PdCuSn8 (C222)

PdCuSn8 was modelled from PdAuSn8 (C2; itself made from AuSn4 by substitution) by replacing Au by Cu.

Structure relaxed by PBE in the program Quantum ESPRESSO. Relaxed separately: the machine-learned potential PET-OMat-S.

Computing times, on virtual CPUs of a shared server
Method | k-points | One run
PBE (Quantum ESPRESSO) | 5×5×5 | 3.9 min on 8 CPUs
TPSS (VASP) | 5×5×5 | not given
PET-OMat-S | n/a | under 1 s on 1 CPU
One run is the wall time to compute the 10-atom cell from scratch, at fixed geometry with those k-points, plus any analysis of its bands, orbitals and charges, which differs between methods.

The density of states is a broadened average over interpolated bands, and can be 20% or more from the value at the Fermi level itself.

The crystal is orthorhombic (C222). Its primitive cell in extended XYZ format, in Å:
10
Lattice="3.2443 -5.9086 0 3.2443 5.9086 0 0 0 6.4462" pbc="T T T"
Pd 3.244 5.814 0
Sn 4.354 1.394 5.31
Sn 2.134 1.394 1.136
Sn 1.129 1.403 4.329
Sn 5.359 1.403 2.117
Sn 5.359 -1.594 4.329
Sn 1.129 -1.594 2.117
Sn 2.134 -1.584 5.31
Sn 4.354 -1.584 1.136
Cu 3.244 -0.095 3.223

At 0 K, local-orbital revPBE in the program SIESTA finds no imaginary vibration at the zone centre.

Property | PBE | PET-OMat-S
Formation energy (eV/atom) | −0.100 | −0.118
Volume per atom (Å³) | 24.71 | 24.97
Bulk modulus (GPa) | n/a | 47
Density of states at E_F (states/eV per atom) | 0.42 | n/a
Highest phonon at Γ (cm⁻¹) | n/a | 155

It has no band gap in PBE.